Relaxed structures: SnGe3TeSe3

One point defect at a time was put into SnGe3TeSe3: Ge-on-Te antisite; Ge vacancy (next to 2 Se and 1 Te); Se vacancy (next to 3 Ge). The perfect cell has 32 atoms. Its lattice was held, and the atoms relaxed.

SnGe3TeSe3 (Pm), relaxed in rVV10:
{"group": "Pm", "cell": {"a": 4.57, "b": 4.101, "c": 11.661, "beta": 90.78}, "sites": [["Ge", "1a", 0.3549, 0, 0.6165], ["Ge", "1b", 0.621, 0.5, 0.3776], ["Ge", "1b", 0.9176, 0.5, 0.8597], ["Se", "1a", 0.9969, 0, 0.3655], ["Se", "1b", 0.5227, 0.5, 0.1575], ["Se", "1b", 0.9865, 0.5, 0.6397], ["Sn", "1a", 0.1022, 0, 0.1265], ["Te", "1a", 0.4982, 0, 0.857]]}

A neutral Ge-on-Te antisite in SnGe3TeSe3 (Pm), 32-atom cell, relaxed in rVV10:
32
Lattice="9.1395 0 -0.064 4.5698 -8.201 -0.032 -4.4924 0 -11.6292" pbc="T T T"
Ge 5.218 -1.949 -10.28
Ge 0.648 -6.252 -10.248
Te 6.875 -4.19 -10.099
Te 2.305 -4.011 -10.067
Ge 4.879 -6.255 -9.986
Ge 0.309 -1.946 -9.954
Te 2.296 0 -9.994
Ge -2.278 0 -9.578
Se 9.31 -6.218 -7.695
Se 4.74 -1.983 -7.663
Se 4.663 -6.093 -7.453
Se 0.093 -2.108 -7.421
Ge 7.565 -4.208 -7.314
Ge 2.995 -3.993 -7.282
Ge 3.051 0 -7.245
Ge -1.479 0 -7.038
Ge 6.31 -2.052 -4.469
Ge 1.74 -6.149 -4.437
Ge 6.335 -6.144 -4.392
Ge 1.765 -2.057 -4.36
Se 4.592 -4.104 -4.302
Se 9.162 -4.098 -4.334
Se 4.582 0 -4.297
Se 0.059 0 -4.201
Se 11.303 -6.154 -1.932
Se 6.733 -2.047 -1.9
Se 6.776 -6.155 -1.824
Se 2.207 -2.046 -1.792
Sn 4.111 -4.128 -1.481
Sn 8.681 -4.073 -1.513
Sn 4.145 0 -1.517
Sn -0.5 0 -1.41

A neutral Ge vacancy (next to 2 Se and 1 Te) in SnGe3TeSe3 (Pm), 32-atom cell, relaxed in rVV10:
31
Lattice="9.1395 0 -0.064 4.5698 -8.201 -0.032 -4.4924 0 -11.6292" pbc="T T T"
Te 7.055 -4.055 -10.161
Ge 0.617 -6.241 -10.063
Te 2.485 -4.146 -10.129
Ge 5.187 -1.96 -10.095
Te 2.351 0 -10.117
Ge 5.101 -6.082 -9.817
Ge 0.531 -2.119 -9.785
Te -2.031 0 -9.727
Se 9.335 -6.219 -7.572
Se 4.765 -1.982 -7.54
Se 4.897 -5.978 -7.38
Ge 7.706 -4.151 -7.285
Ge 3.136 -4.05 -7.253
Se 0.327 -2.223 -7.348
Ge 3.036 0 -7.291
Ge 10.813 -6.173 -4.503
Ge 6.243 -2.028 -4.471
Ge 6.201 -6.17 -4.435
Se 4.494 -4.088 -4.351
Se 9.064 -4.113 -4.383
Ge 1.632 -2.031 -4.403
Se -0.107 0 -4.334
Se 4.492 0 -4.306
Se 11.216 -6.151 -1.916
Se 6.646 -2.05 -1.884
Se 6.635 -6.158 -1.846
Se 2.065 -2.043 -1.814
Sn 4.002 -4.1 -1.554
Sn 8.572 -4.101 -1.586
Sn -0.541 0 -1.555
Sn 3.992 0 -1.474

A neutral Se vacancy (next to 3 Ge) in SnGe3TeSe3 (Pm), 32-atom cell, relaxed in rVV10:
31
Lattice="9.1395 0 -0.064 4.5698 -8.201 -0.032 -4.4924 0 -11.6292" pbc="T T T"
Ge 5.035 -6.151 -10.099
Te 6.971 -8.198 -10.03
Te 2.21 -8.126 -9.968
Te 2.21 -4.175 -9.968
Te 6.971 -4.104 -10.03
Ge 0.405 -2.059 -9.994
Ge 4.975 -2.042 -10.026
Ge 0.179 -6.151 -9.442
Se 4.658 -6.151 -7.552
Se 4.67 -2.01 -7.477
Se 0.1 -2.091 -7.445
Ge 7.837 -8.013 -7.303
Ge 7.837 -4.288 -7.303
Ge 2.945 -8.178 -7.229
Ge 2.945 -4.124 -7.229
Ge 1.766 -6.151 -4.461
Ge 6.348 -6.151 -4.477
Ge 6.339 -2.057 -4.481
Se 9.185 -8.183 -4.366
Se 9.185 -4.118 -4.366
Ge 1.769 -2.044 -4.449
Se 4.622 -4.101 -4.332
Se 0.053 0 -4.3
Se 11.36 -6.151 -1.972
Se 6.754 -6.151 -1.901
Se 2.201 -2.058 -1.876
Se 6.771 -2.043 -1.908
Sn 8.674 -4.101 -1.56
Sn 4.146 -8.194 -1.531
Sn 4.146 -4.107 -1.531
Sn 4.104 0.001 -1.528
